Relaxed structures: PbBrI

In a sheet of PbBrI, every Pb atom was replaced by Ge, Sr or Sn. Each began in the structure of PbBrI, and the atoms and the in-plane lattice relaxed within its symmetry.

A sheet of PbBrI, relaxed in PBEsol (GPAW):
3
Lattice="4.4525 0 0 -2.2262 3.8559 0 0 0 16.5788" pbc="T T F"
I 0 0 6.524
Pb 0 2.571 8.445
Br 2.226 1.285 10.046

A sheet of GeBrI, relaxed in PBEsol (GPAW):
3
Lattice="4.0901 0 0 -2.045 3.5421 0 0 0 16.0685" pbc="T T F"
I 0 0 6.376
Ge 0 2.361 8.173
Br 2.045 1.181 9.69

A sheet of SrBrI, relaxed in PBEsol (GPAW):
3
Lattice="4.6177 0 0 -2.3089 3.9991 0 0 0 16.5809" pbc="T T F"
I 0 0 6.61
Sr 0 2.666 8.467
Br 2.309 1.333 9.953

A sheet of SnBrI, relaxed in PBEsol (GPAW):
3
Lattice="4.3636 0 0 -2.1818 3.779 0 0 0 16.5166" pbc="T T F"
I 0 0 6.509
Sn 0 2.519 8.417
Br 2.182 1.26 10.005

A sheet of SnBrI, held on the lattice of PbBrI, relaxed in PBEsol (GPAW):
3
Lattice="4.4525 0 0 -2.2263 3.856 0 0 0 16.5788" pbc="T T F"
I 0 0 6.588
Sn 0 2.571 8.449
Br 2.226 1.285 9.979
